Relaxed structures: Be2ZnSSe2

In Be2ZnSSe2, every Zn atom was replaced by Cd or Hg. Each began in the structure of Be2ZnSSe2, and the atoms and the lattice relaxed within its symmetry.

Be2ZnSSe2 (Cmc21), relaxed in HSE06 (our DFT code):
{"group": "Cmc2_1", "cell": {"a": 11.004, "b": 6.409, "c": 6.086}, "sites": [["Be", "8b", 0.1632, 0.169, 0.996], ["S", "4a", 0, 0.312, 0.0924], ["Se", "8b", 0.1773, 0.1552, 0.628], ["Zn", "4a", 0, 0.3371, 0.4777]]}

Be2ZnSSe2 (Cmc21), relaxed in vdW-DF3-opt2 (Quantum ESPRESSO):
{"group": "Cmc2_1", "cell": {"a": 10.989, "b": 6.397, "c": 6.089}, "sites": [["Be", "8b", 0.1629, 0.1694, 0.9959], ["S", "4a", 0, 0.313, 0.0933], ["Se", "8b", 0.1769, 0.1556, 0.628], ["Zn", "4a", 0, 0.3375, 0.4771]]}

Be2ZnSSe2 (Cmc21), relaxed in PBE0 (our DFT code):
{"group": "Cmc2_1", "cell": {"a": 11.0, "b": 6.407, "c": 6.084}, "sites": [["Be", "8b", 0.1632, 0.169, 0.996], ["S", "4a", 0, 0.3122, 0.0926], ["Se", "8b", 0.1772, 0.1553, 0.6279], ["Zn", "4a", 0, 0.3372, 0.4777]]}

Be2CdSSe2 (Cmc21), relaxed in PBEsol (our DFT code):
{"group": "Cmc2_1", "cell": {"a": 11.175, "b": 6.563, "c": 6.191}, "sites": [["Be", "8b", 0.1655, 0.1654, 0.9956], ["Cd", "4a", 0, 0.332, 0.4805], ["S", "4a", 0, 0.293, 0.0752], ["Se", "8b", 0.1876, 0.1454, 0.6356]]}

Be2CdSSe2 (Cmc21), relaxed in r2SCAN (our DFT code):
{"group": "Cmc2_1", "cell": {"a": 11.258, "b": 6.62, "c": 6.237}, "sites": [["Be", "8b", 0.1655, 0.165, 0.9956], ["Cd", "4a", 0, 0.332, 0.4812], ["S", "4a", 0, 0.2922, 0.0748], ["Se", "8b", 0.1877, 0.1452, 0.6355]]}

Be2CdSSe2 (Cmc21), relaxed in PBE0 (our DFT code):
{"group": "Cmc2_1", "cell": {"a": 11.24, "b": 6.607, "c": 6.225}, "sites": [["Be", "8b", 0.1656, 0.165, 0.9957], ["Cd", "4a", 0, 0.3316, 0.4809], ["S", "4a", 0, 0.2922, 0.0746], ["Se", "8b", 0.1879, 0.1452, 0.6356]]}

Be2HgSSe2 (Cmc21), relaxed in vdW-DF3-opt2 (Quantum ESPRESSO):
{"group": "Cmc2_1", "cell": {"a": 11.259, "b": 6.615, "c": 6.266}, "sites": [["Be", "8b", 0.1654, 0.165, 0.9954], ["Hg", "4a", 0, 0.3273, 0.4804], ["S", "4a", 0, 0.2893, 0.0705], ["Se", "8b", 0.1903, 0.1429, 0.6382]]}

Be2HgSSe2 (Cmc21), relaxed in PBE0 (our DFT code):
{"group": "Cmc2_1", "cell": {"a": 11.245, "b": 6.599, "c": 6.248}, "sites": [["Be", "8b", 0.1653, 0.1653, 0.9958], ["Hg", "4a", 0, 0.3276, 0.4803], ["S", "4a", 0, 0.2916, 0.0727], ["Se", "8b", 0.1888, 0.1443, 0.6368]]}

Be2CdSSe2 (Cmc21), held on the lattice of Be2ZnSSe2, relaxed in HSE06 (our DFT code):
{"group": "Cmc2_1", "cell": {"a": 11.004, "b": 6.409, "c": 6.086}, "sites": [["Be", "8b", 0.1659, 0.1649, 0.9952], ["Cd", "4a", 0, 0.3303, 0.4805], ["S", "4a", 0, 0.2903, 0.0731], ["Se", "8b", 0.189, 0.1447, 0.6371]]}

Be2CdSSe2 (Cmc21), held on the lattice of Be2ZnSSe2, relaxed in PBEsol (our DFT code):
{"group": "Cmc2_1", "cell": {"a": 10.934, "b": 6.361, "c": 6.049}, "sites": [["Be", "8b", 0.1658, 0.1653, 0.9951], ["Cd", "4a", 0, 0.3305, 0.48], ["S", "4a", 0, 0.2912, 0.0737], ["Se", "8b", 0.1887, 0.1449, 0.6372]]}

Be2CdSSe2 (Cmc21), held on the lattice of Be2ZnSSe2, relaxed in r2SCAN (our DFT code):
{"group": "Cmc2_1", "cell": {"a": 11.004, "b": 6.405, "c": 6.09}, "sites": [["Be", "8b", 0.1659, 0.1648, 0.9951], ["Cd", "4a", 0, 0.3306, 0.4804], ["S", "4a", 0, 0.2903, 0.0734], ["Se", "8b", 0.1888, 0.145, 0.6371]]}

Be2CdSSe2 (Cmc21), held on the lattice of Be2ZnSSe2, relaxed in PBE0 (our DFT code):
{"group": "Cmc2_1", "cell": {"a": 11.0, "b": 6.407, "c": 6.084}, "sites": [["Be", "8b", 0.1659, 0.1648, 0.9952], ["Cd", "4a", 0, 0.3306, 0.4804], ["S", "4a", 0, 0.2903, 0.0733], ["Se", "8b", 0.1889, 0.1449, 0.637]]}
